Magnetic moments of SnFe3Mn4O12 (Im-3)

The starting structure is that of Mn7PbO12 (Im-3), with the Mn on one of its sites replaced by Fe, and Pb replaced by Sn.

VASP relaxed the atoms and the lattice in PBE+U, with PBE PAW potentials (O, Mn_pv, Fe_pv, Sn_d), a 520 eV cutoff, Gaussian smearing of 0.05 eV, U = 3.9 eV on Mn d, U = 5.3 eV on Fe d and 4×4×4 k-points along the computed cell's own vectors. r2SCAN was run once at that geometry, with no U, from the same starting spins. The spins are collinear and spin–orbit coupling is left out, so no moment has an orbital part. An atom's moment is the part within a sphere round it, so the atoms' moments needn't add up to the cell's. In a test, such moments on V to Ni lay typically 0.2 to 0.4 μB from measured ordered moments. In a test, a search of spin orders like the one below ended with antiparallel spins for three in four known antiferromagnets, and with parallel ones for seven in eight ferromagnets.

Computing times, on virtual CPUs of a shared Intel Xeon server
Method | k-points | Work | Runs | Total CPU time
PBE+U (VASP) | 4×4×4 | 1 cell of 20 atoms, relaxed | 9 | 2.1 h
r2SCAN (VASP) | 4×4×4 | 1 cell of 20 atoms, fixed geometry | 1 | 17 min
A total includes any relaxation, mostly from another method's geometry, and further runs for band edges, spin states, other properties or references, whose cells and meshes can differ.

A machine-learned potential finds that the relaxed structure, once disturbed, distorts and gains about 41 meV per atom or more. In a metal, r2SCAN tends to overstate moments. The PBE+U formation energy is against the pure elements, each relaxed by the same method but with no U on Mn or Fe. It includes the fitted corrections of Wang et al. (2021) that the Materials Project uses: −0.687 eV for each O, −1.668 eV for each Mn and −2.256 eV for each Fe. In a test on known compounds, such values lay typically 0.05 eV per atom from measured enthalpies, and over 0.18 in one case of ten. It doesn't show whether the crystal is stable against other compounds.

The crystal is cubic (Im-3). Its 20-atom cell in fractional coordinates:
a, b, c = 6.524, 6.524, 6.524 Å; α, β, γ = 109.47°, 109.47°, 109.47°
O 0.1855 0.8741 0.6886
O 0.8145 0.1259 0.3114
O 0.8145 0.5032 0.6886
O 0.1855 0.4968 0.3114
O 0.8741 0.6886 0.1855
O 0.1259 0.3114 0.8145
O 0.5032 0.6886 0.8145
O 0.4968 0.3114 0.1855
O 0.6886 0.1855 0.8741
O 0.3114 0.8145 0.1259
O 0.6886 0.8145 0.5032
O 0.3114 0.1855 0.4968
Mn 0 0 0.5
Mn 0.5 0 0
Mn 0 0.5 0
Mn 0.5 0.5 0.5
Fe 0.5 0 0.5
Fe 0 0.5 0.5
Fe 0.5 0.5 0
Sn 0 0 0

Spin moments in μB, in the same order of atoms:
PBE+U: −0.18 −0.18 −0.18 −0.18 −0.18 −0.18 −0.18 −0.18 −0.18 −0.18 −0.18 −0.18 3.77 3.77 3.77 3.77 −4.25 −4.25 −4.25 −0.04
r2SCAN: −0.14 −0.14 −0.14 −0.14 −0.14 −0.14 −0.14 −0.14 −0.14 −0.14 −0.14 −0.14 3.45 3.45 3.45 3.45 −4.00 −4.00 −4.00 −0.04

Property | Method and value
Net spin moment of the 20-atom cell | PBE+U gives 0.00 μB, r2SCAN gives 0.00 μB
Formation energy | PBE+U gives −1.671 eV/atom
Volume | PBE+U gives 10.69 Å³ per atom

In PBE+U the state given has antiparallel spins that cancel, and no gap or one of under 0.1 eV. Its spins started with sizes of 5 μB on Mn and 5 μB on Fe. The crystal was first relaxed from a start with parallel spins, and two other patterns of signs were then tried at that geometry. The lower lay 30 meV per atom of Fe or Mn below the first state, so it was relaxed in its turn and is the one given. The first had parallel spins, with a net moment of 30.00 μB for this cell. An order that wasn't tried may lie lower. The relaxation kept the symmetry of the atoms and their starting spins. Any distortions of under 0.02 Å were then averaged out.